Crystal record: Mg2ZrGeO6 (Pmm2)

This crystal was derived from Mg2ZrTiO6 (Pmm2; itself made from PbTiO3 by substitution) by replacing Ti by Ge.

How was it computed?
GPAW relaxed the cell in PBEsol, with GPAW's PBE PAW data sets, plane waves to 800 eV, Gaussian smearing of 0.02 eV. That geometry also served for the hybrid HSEsol (VASP). A copy was also relaxed with the machine-learned potential MACE-MPA-0+D3(BJ).

Computing times, on virtual CPUs of a shared server
Method | k-points | One run
PBEsol (GPAW) | 7×4×6 | 3.3 min on 6 CPUs
TPSS (VASP) | 7×4×6 | not given
HSEsol (VASP) | 4×2×3 | not given
MACE-MPA-0+D3(BJ) | n/a | 1.1 s on 1 CPU
One run is the wall time to compute the 10-atom cell from scratch, at fixed geometry with those k-points, plus any analysis of its bands, orbitals and charges, which differs between methods.

A machine-learned potential finds that this structure, once disturbed, distorts and gains at least 175 meV per atom. The HSEsol k-mesh misses a band edge, which was reached by a step of 0.13 eV along the PBEsol bands.

Where are the atoms?
data_Mg2ZrGeO6
_symmetry_space_group_name_H-M 'Pmm2'
_symmetry_Int_Tables_number 25
_cell_length_a 3.718
_cell_length_b 7.259
_cell_length_c 4.691
_cell_angle_alpha 90
_cell_angle_beta 90
_cell_angle_gamma 90
loop_
_atom_site_label
_atom_site_fract_x
_atom_site_fract_y
_atom_site_fract_z
O1 0.5 0.2696 0.5619
O2 0 0 0.5835
O3 0.5 0 0.0164
O4 0 0.5 0.5161
O5 0.5 0.5 0.0246
Mg1 0 0.2684 0.7698
Ge1 0.5 0.5 0.398
Zr1 0.5 0 0.4174

What is known of its stability?
At 0 K, MACE-MPA-0+D3(BJ) finds it unstable, with imaginary vibration at the zone centre (down to 90i cm⁻¹).

What does the calculation predict?
Method | Band gap (eV) | Formation energy (eV/atom) | Volume per atom (Å³)
PBEsol | 2.41 | −2.390 | 12.66
HSEsol | 3.81 | n/a | n/a
MACE-MPA-0+D3(BJ) | n/a | −2.506 | 12.98

In PBEsol the gap is indirect; the valence edge is mainly O p; the conduction edge is mainly O s and Mg s. The force field rigid-ion Morse has no result, as it relaxes the parent to another structure.